Relaxed structures from a DFT study of Hf on B's site in BN (P63/mmc)

They can include metastable forms and reference structures, such as a clean host or a free molecule. Learned potentials proposed many of the starting structures, and made any amorphous part.

A periodic cell (B47HfN48, charge -3), relaxed in r2SCAN+rVV10:
96
Lattice="3.7508 -6.4965 6.5286 -7.5016 0 6.5286 -5.001 -8.662 0" pbc="T T T"
Hf -4.791 -7.116 0.627
N -1.254 -3.615 1.65
B -0.002 -2.873 1.637
B -1.289 -0.744 1.597
B -1.273 -5.064 1.689
B -2.514 -2.898 1.697
N -2.53 -1.472 1.679
N 0.001 -1.434 1.67
B -3.71 -9.358 1.796
N -3.755 -3.591 1.76
N -2.513 -5.785 1.872
B -2.475 -7.266 1.964
B -3.787 -5.027 1.973
N -3.642 -8.007 2.204
N -5.013 -5.668 2.208
B -3.759 -12.252 4.841
B -8.774 -7.917 4.79
N -7.503 -7.211 4.791
B -7.508 -5.769 4.804
N 1.225 -5.045 4.823
B -5.028 -1.447 4.844
N -5.029 -11.542 4.858
N -2.54 -11.53 4.883
B -7.528 -10.096 4.882
B -5.022 -10.099 4.872
B -2.528 -10.113 4.886
N -8.768 -9.379 4.871
N -6.273 -9.379 4.865
N -3.777 -9.379 4.899
N -1.264 -9.385 4.895
B -6.262 -7.931 4.852
B -3.77 -7.938 4.863
B -1.262 -7.949 4.917
N -5.017 -7.218 4.922
N -0.013 -7.217 4.877
B -5.013 -5.78 4.863
B -0.008 -5.769 4.877
N -6.262 -5.051 4.898
N -1.266 -5.05 4.93
B -6.262 -3.614 4.855
B -3.765 -3.616 4.921
B -1.268 -3.605 4.902
N -5.008 -2.899 4.866
N -2.518 -2.885 4.915
N -2.51 -7.219 4.954
B -2.512 -5.78 4.954
N -3.758 -5.056 4.957
B -1.252 -12.241 5.237
N -2.648 -14.521 7.931
B -3.796 -13.741 8.118
N -6.25 -12.275 8.118
B -7.496 -11.555 8.126
B -4.985 -11.56 8.132
N -7.488 -10.113 8.104
N -4.997 -10.11 8.102
B -6.243 -9.39 8.096
B -3.749 -9.381 8.118
N -6.243 -7.944 8.087
N -3.761 -7.937 8.11
B -5.003 -7.214 8.102
N -5.013 -5.772 8.128
B -3.763 -5.052 8.15
B -6.264 -5.048 8.133
N -6.255 -3.608 8.143
N -3.748 -3.615 8.125
N -3.743 -12.281 8.18
N -9.977 -10.124 8.187
N -2.511 -10.088 8.192
B -8.737 -9.391 8.182
B -1.258 -9.379 8.219
N -1.268 -7.938 8.169
B -7.492 -7.223 8.155
B -2.514 -7.216 8.163
B -0.02 -7.226 8.188
N -7.51 -5.776 8.152
N -2.524 -5.776 8.162
N -0.052 -5.784 8.196
B -1.278 -5.056 8.185
B -4.994 -2.89 8.154
B -2.463 -11.539 8.329
N -8.713 -7.951 8.251
N -6.238 -13.697 11.303
B -6.261 -12.268 11.25
N -7.488 -11.53 11.306
N -4.996 -11.539 11.262
B -7.504 -10.121 11.325
B -5.007 -10.104 11.288
N -6.256 -9.375 11.291
N -3.756 -9.39 11.316
B -6.254 -7.937 11.336
B -3.742 -7.939 11.308
N -5.011 -7.225 11.309
B -5 -5.763 11.336
N -8.782 -13.724 11.428
N -2.507 -7.248 11.353
B -7.482 -14.449 11.763

A periodic cell (B47HfN48, charge -3, atomic moments summing to 1.1 μB), relaxed in r2SCAN+rVV10:
96
Lattice="3.7508 -6.4965 6.5286 -7.5016 0 6.5286 -5.001 -8.662 0" pbc="T T T"
Hf -4.633 -6.991 0.755
B -1.273 -0.719 1.588
B -1.291 -5.072 1.684
N -1.269 -3.624 1.654
B -2.518 -2.883 1.69
B -0.015 -2.881 1.66
N -2.522 -1.452 1.659
N -0.009 -1.449 1.715
B -3.723 -9.377 1.843
N -3.757 -3.574 1.752
N -2.542 -5.796 1.871
B -2.472 -7.279 1.968
B -3.805 -5.011 1.982
N -3.621 -8.041 2.273
N -5.038 -5.644 2.309
B -8.767 -7.927 4.815
N -7.508 -7.214 4.808
B -7.51 -5.769 4.814
B -5.016 -5.781 4.81
B -5.019 -1.455 4.848
B -3.755 -12.252 4.871
N -5.027 -11.547 4.869
N -2.539 -11.53 4.901
B -7.523 -10.103 4.876
B -5.021 -10.104 4.886
B -2.532 -10.114 4.899
N -8.769 -9.382 4.862
N -6.274 -9.383 4.871
N -3.78 -9.382 4.924
N -1.267 -9.384 4.891
B -6.261 -7.936 4.853
B -3.774 -7.942 4.862
B -1.265 -7.949 4.914
N -5.019 -7.221 4.903
N -0.013 -7.217 4.879
B -2.514 -5.783 4.943
B -0.008 -5.771 4.891
N -6.268 -5.051 4.899
N -3.759 -5.058 4.937
N -1.265 -5.053 4.926
N 1.23 -5.049 4.866
B -6.264 -3.618 4.867
B -3.764 -3.622 4.907
B -1.266 -3.609 4.9
N -5.01 -2.901 4.869
N -2.518 -2.888 4.905
N -2.513 -7.221 4.956
B -1.251 -12.218 5.294
N -2.592 -14.49 7.892
B -3.766 -13.733 8.086
N -6.256 -12.279 8.099
B -7.501 -11.561 8.104
B -4.987 -11.566 8.127
N -7.493 -10.12 8.082
N -5.001 -10.112 8.095
N -2.512 -10.084 8.144
B -6.246 -9.395 8.081
B -3.749 -9.384 8.094
N -6.242 -7.947 8.072
N -3.76 -7.936 8.096
N -1.267 -7.932 8.143
B -7.496 -7.233 8.132
B -5.004 -7.217 8.088
B -2.512 -7.215 8.13
N -7.523 -5.783 8.146
N -5.018 -5.774 8.117
N -2.519 -5.776 8.139
B -6.274 -5.053 8.128
B -3.764 -5.057 8.125
N -6.263 -3.616 8.149
N -3.753 -3.622 8.1
B -5 -2.896 8.135
N -3.753 -12.278 8.188
N -9.985 -10.135 8.158
B -8.743 -9.4 8.151
B -1.262 -9.376 8.192
N -8.711 -7.961 8.212
B -0.015 -7.219 8.161
N -0.033 -5.78 8.162
B -1.267 -5.057 8.15
B -2.462 -11.548 8.306
N -6.244 -13.699 11.337
B -6.269 -12.255 11.27
N -7.492 -11.526 11.296
N -5.002 -11.54 11.283
B -7.509 -10.114 11.318
B -5.011 -10.103 11.306
N -6.256 -9.373 11.295
N -3.76 -9.389 11.348
B -6.259 -7.936 11.345
B -3.755 -7.945 11.339
N -5.011 -7.222 11.334
N -2.509 -7.248 11.356
B -5.008 -5.768 11.407
N -8.776 -13.727 11.517
B -7.496 -14.453 11.592

A periodic cell (B99HfN100, charge +1), relaxed in r2SCAN+rVV10:
200
Lattice="12.5026 0 0 6.2513 10.8276 0 0 0 13.0573" pbc="T T T"
N 3.787 0.717 1.538
N 8.706 0.714 1.52
B 9.937 1.433 1.541
N 11.235 5.093 1.535
N 13.764 5.092 1.533
B 12.5 5.795 1.544
N 8.773 9.352 1.534
N 16.223 9.352 1.515
B 10.013 10.098 1.546
B 14.981 10.095 1.53
B 17.46 10.059 1.536
N 11.122 0.65 1.611
N 1.369 0.653 1.635
N 6.247 0.72 1.591
B 2.555 1.434 1.559
B 5.016 1.448 1.577
B 7.478 1.446 1.569
N 2.5 2.889 1.6
N 5.001 2.891 1.611
N 7.496 2.89 1.609
N 9.998 2.888 1.594
B 3.755 3.615 1.603
B 6.248 3.613 1.62
B 8.741 3.614 1.602
B 11.228 3.667 1.56
B 13.771 3.666 1.563
N 3.752 5.056 1.608
N 6.249 5.053 1.635
N 8.745 5.054 1.61
B 5.002 5.773 1.617
B 7.496 5.773 1.619
B 9.987 5.79 1.573
B 15.012 5.79 1.57
N 4.998 7.214 1.604
N 7.497 7.215 1.608
N 10 7.221 1.589
N 12.499 7.228 1.584
N 14.998 7.22 1.584
B 6.247 7.932 1.598
B 8.755 7.923 1.572
B 11.25 7.942 1.584
B 13.748 7.941 1.579
B 16.243 7.922 1.563
N 6.247 9.383 1.588
N 11.254 9.381 1.588
N 13.741 9.38 1.58
B 7.536 10.062 1.551
B 12.498 10.104 1.584
N 12.499 3.034 1.654
Hf 12.491 1.429 2.737
B 6.251 0.72 4.898
N 5.001 1.443 4.914
N 7.502 1.443 4.912
B 5.004 2.887 4.919
B 7.499 2.887 4.919
N 3.751 3.61 4.944
N 6.251 3.609 4.902
N 8.752 3.61 4.943
B 3.752 5.056 4.919
B 6.251 5.053 4.902
B 8.751 5.056 4.919
N 5.001 5.775 4.901
N 7.502 5.775 4.901
N 10.003 5.775 4.915
N 12.503 5.775 4.931
N 15.002 5.775 4.914
B 4.999 7.216 4.917
B 7.504 7.216 4.918
B 10.004 7.22 4.899
B 12.503 7.222 4.894
B 15.001 7.22 4.897
N 6.251 7.94 4.94
N 8.752 7.941 4.913
N 11.253 7.941 4.887
N 13.753 7.941 4.885
N 16.253 7.941 4.91
B 11.255 9.383 4.894
B 13.75 9.383 4.892
N 10.002 10.106 4.93
N 12.503 10.106 4.886
N 15.004 10.106 4.926
B 3.762 0.718 4.961
B 8.741 0.718 4.958
N 2.502 1.444 5.043
N 10.001 1.444 5.038
B 2.512 2.894 5.025
B 9.991 2.895 5.023
N 11.251 3.61 5.042
N 13.754 3.611 5.043
B 11.251 5.065 4.962
B 13.754 5.065 4.962
B 6.252 9.371 5.02
B 8.762 9.377 4.959
B 16.244 9.377 4.956
N 7.502 10.105 5.038
N 17.503 10.105 5.036
B 1.281 0.705 5.142
B 11.222 0.705 5.143
N 12.502 1.444 5.099
B 12.503 2.923 5.143
N 1.25 0.722 8.198
N 3.751 0.722 8.184
N 6.251 0.722 8.167
N 8.752 0.722 8.182
N 11.252 0.722 8.196
B 2.503 1.444 8.204
B 5.002 1.444 8.18
B 7.5 1.444 8.179
B 9.999 1.444 8.203
B 12.503 1.444 8.218
N 2.501 2.888 8.196
N 5.001 2.887 8.174
N 7.502 2.887 8.174
N 10.002 2.888 8.195
N 12.503 2.887 8.199
B 3.752 3.61 8.187
B 6.251 3.61 8.174
B 8.75 3.61 8.186
B 11.251 3.611 8.204
B 13.755 3.611 8.205
N 3.751 5.053 8.173
N 6.251 5.053 8.166
N 8.752 5.053 8.174
N 11.252 5.053 8.184
N 13.753 5.053 8.184
B 5.001 5.774 8.172
B 7.501 5.774 8.173
B 10.001 5.775 8.18
B 12.503 5.776 8.183
B 15.004 5.775 8.179
N 5.001 7.218 8.171
N 7.502 7.218 8.172
N 10.002 7.218 8.168
N 12.503 7.218 8.164
N 15.003 7.218 8.166
B 6.251 7.938 8.183
B 8.752 7.939 8.178
B 11.252 7.94 8.168
B 13.753 7.94 8.167
B 16.253 7.939 8.176
N 6.251 9.384 8.192
N 8.752 9.384 8.182
N 11.252 9.384 8.164
N 13.753 9.384 8.162
N 16.253 9.384 8.18
B 7.502 10.103 8.203
B 10.003 10.105 8.182
B 12.502 10.105 8.168
B 15.002 10.105 8.18
B 17.503 10.103 8.201
B 1.249 0.722 11.43
B 3.751 0.721 11.416
B 6.251 0.721 11.406
B 8.751 0.721 11.411
B 11.254 0.722 11.427
N 2.5 1.443 11.429
N 5.001 1.443 11.412
N 7.501 1.443 11.409
N 10.002 1.443 11.424
N 12.502 1.443 11.421
B 2.501 2.887 11.425
B 5.001 2.887 11.416
B 7.501 2.887 11.415
B 10.002 2.887 11.423
B 12.503 2.885 11.429
N 3.751 3.609 11.421
N 6.251 3.609 11.418
N 8.751 3.609 11.421
N 11.252 3.609 11.428
N 13.753 3.609 11.428
B 3.751 5.053 11.415
B 6.251 5.052 11.418
B 8.751 5.053 11.416
B 11.252 5.053 11.415
B 13.753 5.053 11.415
N 5.001 5.774 11.416
N 7.501 5.774 11.418
N 10.002 5.774 11.412
N 12.502 5.774 11.408
N 15.003 5.774 11.409
B 5.001 7.218 11.412
B 7.502 7.218 11.415
B 10.002 7.218 11.407
B 12.502 7.218 11.402
B 15.003 7.218 11.403
N 6.251 7.94 11.418
N 8.752 7.939 11.411
N 11.252 7.94 11.403
N 13.753 7.94 11.4
N 16.253 7.939 11.405
B 6.251 9.383 11.421
B 8.752 9.383 11.415
B 11.253 9.383 11.403
B 13.752 9.383 11.399
B 16.253 9.383 11.409
N 7.501 10.105 11.427
N 10.002 10.105 11.409
N 12.502 10.105 11.402
N 15.003 10.105 11.403
N 17.503 10.105 11.423

A periodic cell (B99HfN100, charge -1, atomic moments summing to 1.3 μB), relaxed in r2SCAN+rVV10:
200
Lattice="12.5026 0 0 6.2513 10.8276 0 0 0 13.0573" pbc="T T T"
Hf 12.527 1.408 0.362
N 12.503 3.041 1.533
N 11.13 0.652 1.583
N 10 2.889 1.638
N 6.251 5.053 1.639
N 1.357 0.661 1.679
N 6.25 0.72 1.696
B 2.534 1.425 1.718
B 5.014 1.446 1.703
B 7.487 1.445 1.707
B 9.963 1.424 1.675
N 2.501 2.89 1.666
N 5.003 2.891 1.671
N 7.498 2.89 1.667
B 3.748 3.61 1.669
B 6.251 3.611 1.653
B 8.754 3.609 1.656
B 11.248 3.657 1.659
B 13.755 3.657 1.677
N 3.754 5.056 1.678
N 8.748 5.055 1.667
B 5.002 5.775 1.658
B 7.5 5.775 1.653
B 9.993 5.788 1.71
B 15.011 5.788 1.725
N 5 7.215 1.678
N 7.5 7.215 1.671
N 10.004 7.222 1.703
N 12.502 7.23 1.722
N 15.001 7.221 1.72
B 6.25 7.943 1.67
B 8.757 7.929 1.706
B 11.253 7.944 1.707
B 13.751 7.942 1.719
B 16.246 7.929 1.724
N 6.25 9.382 1.674
N 11.257 9.382 1.706
N 13.744 9.381 1.719
B 7.535 10.086 1.723
B 10.011 10.101 1.739
B 12.501 10.105 1.704
B 17.465 10.084 1.697
N 3.789 0.718 1.756
N 8.711 0.716 1.761
N 11.237 5.093 1.761
N 13.766 5.093 1.773
B 12.502 5.792 1.752
N 8.775 9.354 1.758
N 16.227 9.354 1.774
B 14.99 10.1 1.751
B 1.249 0.725 4.886
B 3.751 0.724 4.916
B 6.252 0.724 4.928
B 8.754 0.724 4.913
B 11.255 0.725 4.886
N 2.502 1.446 4.904
N 5.002 1.446 4.926
N 7.502 1.446 4.924
N 10.003 1.446 4.9
N 12.503 1.446 4.894
B 2.5 2.888 4.903
B 5.001 2.889 4.918
B 7.503 2.889 4.915
B 10.004 2.889 4.897
B 12.504 2.886 4.886
N 3.752 3.611 4.916
N 6.252 3.611 4.918
N 8.752 3.611 4.91
N 11.253 3.611 4.899
N 13.754 3.611 4.903
B 3.751 5.054 4.92
B 6.252 5.055 4.916
B 8.753 5.054 4.914
B 11.253 5.053 4.912
B 13.754 5.053 4.915
N 5.002 5.777 4.921
N 7.502 5.776 4.918
N 10.002 5.776 4.924
N 12.503 5.777 4.927
N 15.004 5.777 4.928
B 5.002 7.221 4.92
B 7.502 7.221 4.917
B 10.002 7.22 4.927
B 12.503 7.22 4.933
B 15.004 7.22 4.931
N 6.252 7.942 4.916
N 8.752 7.942 4.926
N 11.253 7.942 4.935
N 13.754 7.942 4.937
N 16.254 7.942 4.929
B 6.252 9.387 4.903
B 8.751 9.387 4.916
B 11.253 9.386 4.932
B 13.754 9.386 4.933
B 16.255 9.387 4.915
N 7.502 10.107 4.904
N 10.003 10.107 4.928
N 12.503 10.108 4.935
N 15.004 10.108 4.927
N 17.504 10.107 4.903
N 1.248 0.72 8.114
N 3.749 0.72 8.139
N 8.749 0.72 8.138
N 11.249 0.72 8.112
B 2.497 1.442 8.132
B 10.001 1.442 8.131
B 12.5 1.442 8.118
N 2.499 2.886 8.131
N 9.999 2.887 8.131
N 12.5 2.887 8.112
B 3.748 3.608 8.149
B 8.749 3.607 8.149
B 11.25 3.607 8.129
B 13.75 3.607 8.131
N 11.25 5.052 8.139
N 13.75 5.052 8.139
B 12.5 5.773 8.147
B 6.249 7.939 8.148
N 6.248 9.381 8.13
N 8.75 9.383 8.139
N 16.25 9.382 8.138
B 7.498 10.105 8.131
B 9.999 10.104 8.148
B 15 10.104 8.146
B 17.501 10.105 8.131
N 6.25 0.72 8.156
B 4.999 1.441 8.153
B 7.5 1.441 8.152
N 4.998 2.885 8.153
N 7.498 2.886 8.153
B 6.248 3.607 8.159
N 3.748 5.052 8.152
N 6.249 5.051 8.16
N 8.75 5.052 8.154
B 4.998 5.774 8.158
B 7.5 5.773 8.159
B 10.001 5.774 8.153
B 14.999 5.773 8.152
N 4.998 7.217 8.152
N 7.5 7.216 8.153
N 10 7.218 8.157
N 12.5 7.217 8.158
N 15 7.217 8.156
B 8.749 7.94 8.153
B 11.25 7.939 8.161
B 13.749 7.939 8.16
B 16.25 7.939 8.152
N 11.25 9.382 8.158
N 13.75 9.382 8.157
B 12.5 10.103 8.16
N 12.5 1.447 11.089
B 1.255 0.719 11.308
B 11.249 0.72 11.293
N 2.521 1.456 11.275
N 9.984 1.454 11.292
B 2.515 2.895 11.297
B 9.989 2.894 11.311
B 12.503 2.893 11.274
N 11.236 3.619 11.293
N 13.77 3.619 11.285
B 6.251 9.368 11.294
N 7.501 10.082 11.274
N 17.503 10.085 11.282
B 3.752 0.729 11.362
B 6.251 0.723 11.433
B 8.75 0.728 11.375
N 5.005 1.447 11.407
N 7.497 1.446 11.416
B 5.004 2.889 11.404
B 7.498 2.889 11.411
N 3.76 3.616 11.367
N 6.251 3.612 11.428
N 8.742 3.615 11.377
B 3.752 5.056 11.408
B 6.251 5.054 11.43
B 8.749 5.055 11.411
B 11.247 5.052 11.378
B 13.758 5.051 11.376
N 5.001 5.774 11.429
N 7.5 5.774 11.428
N 9.998 5.777 11.418
N 12.502 5.774 11.41
N 15.006 5.778 11.417
B 4.999 7.216 11.407
B 7.501 7.215 11.403
B 10.001 7.219 11.434
B 12.502 7.216 11.447
B 15.002 7.219 11.438
N 6.25 7.928 11.365
N 8.752 7.935 11.407
N 16.252 7.936 11.414
B 8.747 9.38 11.361
B 11.248 9.387 11.443
B 13.754 9.386 11.447
B 16.257 9.381 11.372
N 10 10.107 11.4
N 15.003 10.107 11.408
N 11.252 7.941 11.451
N 13.751 7.941 11.453
N 12.501 10.106 11.45

A periodic cell (B99HfN100, charge -2, atomic moments summing to 0.6 μB), relaxed in r2SCAN+rVV10:
200
Lattice="12.5026 0 0 6.2513 10.8276 0 0 0 13.0573" pbc="T T T"
Hf 12.696 1.534 0.579
N 11.101 0.637 1.357
B 9.962 1.423 1.598
N 7.505 2.888 1.633
B 6.256 3.609 1.623
B 8.768 3.604 1.638
N 6.258 5.053 1.612
N 8.757 5.053 1.632
B 5.006 5.772 1.629
B 7.509 5.773 1.618
B 10.01 5.776 1.643
N 5.009 7.215 1.642
N 7.509 7.216 1.637
N 10.013 7.215 1.619
B 8.767 7.93 1.648
B 11.263 7.936 1.633
B 6.26 7.95 1.644
N 11.267 9.376 1.648
B 17.471 10.086 1.602
N 6.257 0.717 1.658
N 8.715 0.712 1.73
B 5.019 1.441 1.681
B 7.493 1.443 1.677
N 5.007 2.888 1.658
N 10.011 2.883 1.67
B 3.744 3.601 1.697
N 3.757 5.05 1.666
N 11.25 5.076 1.723
B 12.509 5.777 1.716
B 15.009 5.775 1.697
N 12.51 7.22 1.656
N 15.007 7.213 1.676
B 13.757 7.934 1.666
B 16.252 7.925 1.685
N 6.26 9.391 1.672
N 8.784 9.354 1.732
N 13.752 9.375 1.675
N 16.234 9.352 1.73
B 10.021 10.098 1.714
B 12.509 10.101 1.656
B 14.996 10.096 1.706
N 3.801 0.711 1.766
N 2.5 2.881 1.83
B 11.28 3.628 1.815
N 13.768 5.079 1.78
B 7.546 10.101 1.824
B 2.544 1.409 1.924
B 13.733 3.637 1.917
N 1.37 0.658 2.054
N 12.499 2.979 2.088
B 1.243 0.724 4.914
B 3.744 0.723 4.94
B 6.248 0.723 4.915
B 8.751 0.723 4.896
B 11.255 0.725 4.905
N 4.998 1.444 4.934
N 7.498 1.444 4.907
N 9.999 1.444 4.901
N 12.499 1.442 4.944
B 4.997 2.888 4.927
B 7.499 2.888 4.903
B 10.002 2.888 4.909
B 12.5 2.883 4.901
N 3.749 3.61 4.945
N 6.248 3.61 4.911
N 8.748 3.609 4.907
N 11.247 3.61 4.936
B 11.249 5.049 4.927
B 13.75 5.049 4.94
B 3.747 5.052 4.929
B 6.248 5.053 4.905
B 8.749 5.052 4.906
N 4.998 5.775 4.913
N 7.498 5.774 4.904
N 9.998 5.775 4.918
N 12.499 5.775 4.933
N 15.001 5.775 4.937
B 4.998 7.219 4.907
B 7.498 7.219 4.907
B 9.998 7.217 4.914
B 12.499 7.216 4.918
B 15 7.218 4.918
N 6.248 7.939 4.909
N 8.748 7.939 4.918
N 11.249 7.94 4.915
N 13.75 7.94 4.917
N 16.25 7.94 4.911
B 6.249 9.386 4.911
B 8.746 9.385 4.926
B 11.248 9.384 4.917
B 13.75 9.384 4.908
B 16.253 9.386 4.898
N 7.498 10.103 4.937
N 9.999 10.105 4.933
N 12.499 10.105 4.914
N 15 10.106 4.906
N 17.501 10.106 4.902
N 2.499 1.444 4.958
B 2.495 2.887 4.953
N 13.752 3.61 4.956
N 3.751 0.722 8.144
N 6.251 0.723 8.142
N 8.751 0.723 8.137
N 11.252 0.723 8.147
B 4.999 1.444 8.147
B 7.502 1.444 8.144
B 10.004 1.446 8.149
N 2.501 2.888 8.146
N 5.001 2.888 8.14
N 7.501 2.889 8.141
N 10.001 2.888 8.15
B 3.747 3.609 8.148
B 6.251 3.609 8.145
N 3.75 5.054 8.14
N 6.251 5.054 8.142
N 8.752 5.054 8.147
N 13.752 5.056 8.146
B 4.999 5.776 8.143
B 7.502 5.776 8.147
B 15 5.775 8.148
N 5.001 7.22 8.138
N 7.501 7.22 8.143
N 10.002 7.22 8.148
N 12.502 7.221 8.149
N 15.003 7.221 8.14
B 6.251 7.943 8.144
B 8.752 7.943 8.15
B 13.752 7.941 8.149
B 16.252 7.942 8.141
N 6.251 9.385 8.141
N 8.752 9.385 8.146
N 11.253 9.385 8.149
N 13.752 9.386 8.143
N 16.253 9.385 8.134
B 12.502 10.107 8.149
B 15.003 10.108 8.141
B 17.504 10.109 8.145
N 1.25 0.723 8.159
B 2.498 1.446 8.162
B 12.503 1.448 8.171
N 12.502 2.889 8.164
B 8.754 3.609 8.151
B 11.255 3.609 8.177
B 13.75 3.609 8.178
N 11.252 5.055 8.155
B 10.004 5.775 8.156
B 12.503 5.775 8.155
B 11.253 7.942 8.154
B 7.501 10.111 8.159
B 10.001 10.108 8.15
B 3.746 0.74 11.346
B 11.256 0.728 11.28
N 12.487 1.439 11.319
N 2.521 1.464 11.29
N 9.993 1.452 11.315
B 2.503 2.911 11.254
B 5.004 2.897 11.348
B 10.014 2.91 11.333
N 3.768 3.624 11.285
N 8.745 3.618 11.342
N 13.781 3.634 11.262
B 13.764 5.045 11.315
B 3.755 5.061 11.335
N 15.013 5.789 11.327
B 6.257 9.382 11.309
N 7.503 10.085 11.313
N 17.501 10.098 11.288
B 6.252 0.729 11.399
B 8.758 0.733 11.368
N 7.501 1.45 11.39
N 5.008 1.452 11.36
B 7.505 2.895 11.376
N 6.255 3.616 11.384
N 11.235 3.629 11.375
B 11.247 5.045 11.373
B 6.253 5.059 11.39
B 8.752 5.059 11.373
N 5.005 5.782 11.382
N 7.499 5.779 11.393
N 9.995 5.784 11.365
N 12.504 5.78 11.395
B 5.002 7.222 11.375
B 7.502 7.221 11.377
B 10.001 7.22 11.39
B 12.502 7.213 11.417
B 15.005 7.222 11.382
N 6.251 7.937 11.35
N 8.752 7.939 11.372
N 11.251 7.946 11.416
N 13.753 7.946 11.411
N 16.255 7.945 11.382
B 8.746 9.385 11.359
B 11.247 9.39 11.418
B 13.753 9.388 11.413
B 16.257 9.389 11.358
N 10.001 10.112 11.389
N 12.501 10.111 11.421
N 15.002 10.11 11.382
B 1.258 0.722 11.476
B 12.526 2.919 11.724

A periodic cell (B99HfN100, atomic moments summing to 0.6 μB), relaxed in r2SCAN+rVV10:
200
Lattice="12.5026 0 0 6.2513 10.8276 0 0 0 13.0573" pbc="T T T"
Hf 12.493 1.369 0.47
N 12.488 3.05 1.483
N 2.496 2.886 1.639
B 3.75 3.61 1.649
B 6.249 3.612 1.64
B 13.758 3.658 1.641
N 6.248 5.053 1.622
B 5 5.774 1.643
B 7.496 5.773 1.639
N 1.374 0.637 1.652
N 3.791 0.715 1.741
N 6.253 0.72 1.678
B 2.547 1.426 1.701
B 5.018 1.445 1.69
B 7.488 1.446 1.696
B 9.963 1.431 1.748
N 5.001 2.89 1.653
N 7.496 2.891 1.657
N 9.997 2.892 1.659
B 8.746 3.612 1.655
B 11.229 3.67 1.651
N 3.751 5.054 1.654
N 8.745 5.056 1.651
N 11.235 5.097 1.734
N 13.764 5.089 1.728
B 9.989 5.79 1.694
B 12.501 5.794 1.719
B 15.01 5.789 1.696
N 4.999 7.216 1.666
N 7.499 7.214 1.659
N 10.005 7.22 1.686
N 12.504 7.229 1.694
N 15.002 7.221 1.696
B 6.249 7.937 1.672
B 8.759 7.921 1.702
B 11.255 7.942 1.691
B 13.753 7.944 1.697
B 16.247 7.932 1.711
N 6.252 9.382 1.702
N 11.262 9.381 1.69
N 13.748 9.383 1.7
B 7.544 10.059 1.739
B 10.018 10.096 1.734
B 12.505 10.105 1.688
B 14.993 10.102 1.748
N 8.716 0.719 1.762
N 11.153 0.671 1.765
N 8.783 9.345 1.759
N 16.232 9.359 1.775
B 17.47 10.086 1.774
B 1.25 0.723 4.893
B 3.753 0.722 4.91
B 6.254 0.722 4.922
B 8.755 0.722 4.918
B 11.257 0.723 4.896
N 2.503 1.444 4.897
N 5.004 1.444 4.916
N 7.504 1.444 4.921
N 10.004 1.444 4.909
N 12.505 1.444 4.902
B 2.502 2.887 4.894
B 5.004 2.888 4.908
B 7.504 2.887 4.911
B 10.005 2.887 4.9
B 12.505 2.885 4.888
N 3.753 3.609 4.902
N 6.254 3.609 4.909
N 8.754 3.609 4.906
N 11.255 3.609 4.893
N 13.755 3.609 4.891
B 3.753 5.053 4.907
B 6.254 5.053 4.907
B 8.754 5.053 4.907
B 11.255 5.052 4.903
B 13.755 5.053 4.903
N 5.003 5.775 4.911
N 7.504 5.775 4.909
N 10.004 5.775 4.913
N 12.505 5.775 4.912
N 15.006 5.775 4.913
B 5.003 7.219 4.916
B 7.504 7.218 4.913
B 10.004 7.218 4.919
B 12.505 7.218 4.921
B 15.006 7.219 4.922
N 6.254 7.94 4.915
N 8.754 7.94 4.92
N 11.255 7.94 4.923
N 13.755 7.94 4.926
N 16.256 7.94 4.925
B 6.253 9.385 4.91
B 8.754 9.384 4.914
B 11.255 9.384 4.924
B 13.756 9.384 4.928
B 16.257 9.385 4.921
N 7.504 10.106 4.905
N 10.005 10.106 4.921
N 12.505 10.106 4.927
N 15.006 10.106 4.928
N 17.506 10.105 4.913
N 1.251 0.722 8.11
N 3.752 0.722 8.127
N 8.752 0.722 8.139
N 11.253 0.722 8.112
B 2.502 1.444 8.108
B 5.003 1.444 8.138
B 7.503 1.443 8.146
B 10.002 1.443 8.127
B 12.501 1.442 8.101
N 2.501 2.888 8.111
N 5.002 2.887 8.14
N 7.502 2.887 8.146
N 10.003 2.888 8.123
N 12.503 2.888 8.104
B 3.752 3.61 8.127
B 6.253 3.609 8.146
B 8.752 3.609 8.137
B 11.251 3.61 8.112
B 13.754 3.61 8.106
N 3.752 5.053 8.139
N 8.753 5.053 8.142
N 11.253 5.053 8.125
N 13.754 5.053 8.123
B 5.002 5.775 8.146
B 7.502 5.775 8.146
B 10.002 5.775 8.137
B 12.503 5.775 8.13
B 15.004 5.775 8.135
N 5.002 7.218 8.146
N 7.502 7.218 8.144
N 10.003 7.218 8.146
N 12.503 7.218 8.148
N 15.004 7.218 8.148
B 6.252 7.94 8.138
B 8.753 7.94 8.139
B 11.253 7.94 8.148
B 16.254 7.941 8.145
N 6.252 9.384 8.126
N 8.753 9.384 8.13
N 16.254 9.384 8.139
B 7.502 10.104 8.116
B 10.003 10.105 8.134
B 15.004 10.106 8.144
B 17.503 10.106 8.129
N 6.252 0.722 8.15
N 6.252 5.053 8.15
B 13.754 7.941 8.151
N 11.253 9.384 8.15
N 13.753 9.384 8.155
B 12.504 10.105 8.152
B 1.275 0.715 11.155
N 2.509 1.446 11.246
N 12.519 1.453 11.18
B 12.508 2.913 11.161
N 13.76 3.616 11.238
N 9.983 1.452 11.32
B 2.511 2.895 11.27
B 9.987 2.883 11.302
N 11.251 3.609 11.267
B 13.755 5.062 11.342
B 6.238 9.37 11.299
N 7.499 10.106 11.283
N 17.5 10.081 11.301
B 3.76 0.719 11.351
B 6.251 0.721 11.425
B 8.747 0.725 11.381
B 11.242 0.712 11.434
N 5 1.444 11.404
N 7.495 1.445 11.405
B 5.002 2.887 11.398
B 7.497 2.887 11.398
N 3.752 3.61 11.363
N 6.248 3.609 11.417
N 8.746 3.612 11.361
B 3.751 5.054 11.395
B 6.25 5.052 11.416
B 8.749 5.053 11.393
B 11.25 5.056 11.352
N 5 5.772 11.416
N 7.5 5.774 11.413
N 10.001 5.774 11.401
N 12.502 5.774 11.379
N 15.002 5.773 11.399
B 4.998 7.214 11.394
B 7.5 7.215 11.395
B 10.002 7.218 11.425
B 12.502 7.22 11.429
B 15.001 7.218 11.421
N 6.251 7.933 11.36
N 8.751 7.941 11.408
N 11.251 7.94 11.441
N 13.751 7.939 11.44
N 16.25 7.933 11.4
B 8.754 9.381 11.365
B 11.254 9.383 11.434
B 13.755 9.385 11.442
B 16.253 9.377 11.371
N 10 10.106 11.39
N 12.501 10.105 11.444
N 15.002 10.105 11.416
